Relaxed structures: InNbO4

Films of InNbO4 with (001) faces were cut to different thicknesses. Each has the bulk's composition, and bare surfaces. The in-plane lattice was held at the bulk's, and all atoms relaxed.

InNbO4 (P2/c), relaxed in PBE (VASP):
{"group": "P2/c", "cell": {"a": 4.896, "b": 5.875, "c": 5.202, "beta": 91.05}, "sites": [["In", "2f", 0.5, 0.3195, 0.75], ["Nb", "2e", 0, 0.176, 0.25], ["O", "4g", 0.2129, 0.1033, 0.9382], ["O", "4g", 0.2588, 0.3784, 0.3997]]}

The (001) surface of InNbO4 (P2/c), 5.2 Å film, relaxed in PBE (VASP):
12
Lattice="4.8965 0 0 0 5.8745 0 0 0 17.5584" pbc="T T F"
O 3.772 2.417 6.65
O 3.787 5.475 6.624
Nb 4.567 1.047 7.532
In 2.674 3.95 7.556
O 1.331 2.089 8
O 1.006 5.074 8.331
O 3.795 0.8 9.228
O 3.471 3.785 9.558
In 2.127 1.925 10.003
Nb 0.234 4.827 10.026
O 1.015 0.4 10.934
O 1.029 3.457 10.909

The (001) surface of InNbO4 (P2/c), 7.8 Å film, relaxed in PBE (VASP):
18
Lattice="4.8965 0 0 0 5.8745 0 0 0 20.1588" pbc="T T F"
O 3.712 5.421 6.63
O 3.82 2.354 6.7
Nb 4.629 0.945 7.51
In 2.504 3.888 7.464
O 1.357 2.105 8.076
O 0.971 5.177 8.403
O 3.805 0.683 9.192
O 3.574 3.658 9.341
In 2.377 1.961 10.079
Nb 4.825 4.837 10.079
O 1.18 3.658 10.818
O 0.949 0.683 10.967
O 3.783 5.177 11.755
O 3.397 2.105 12.083
Nb 0.125 0.945 12.649
In 2.25 3.888 12.695
O 0.934 2.354 13.459
O 1.041 5.421 13.528

The (001) surface of InNbO4 (P2/c), 10.4 Å film, relaxed in PBE (VASP):
24
Lattice="4.8965 0 0 0 5.8745 0 0 0 22.7592" pbc="T T F"
O 3.762 5.452 6.609
O 3.791 2.39 6.672
Nb 4.61 1.002 7.506
In 2.566 3.946 7.489
O 1.334 2.175 8.051
O 1.014 5.231 8.415
O 3.796 0.739 9.173
O 3.6 3.711 9.369
In 2.248 1.943 10.02
Nb 0.033 4.865 10.076
O 1.213 3.665 10.891
O 0.93 0.616 11.032
O 3.776 5.259 11.727
O 3.493 2.209 11.868
Nb 4.673 1.01 12.683
In 2.458 3.932 12.74
O 1.106 2.164 13.391
O 0.911 5.135 13.586
O 3.692 0.643 14.345
O 3.372 3.7 14.709
In 2.14 1.929 15.27
Nb 0.096 4.873 15.254
O 0.915 3.485 16.087
O 0.944 0.423 16.15
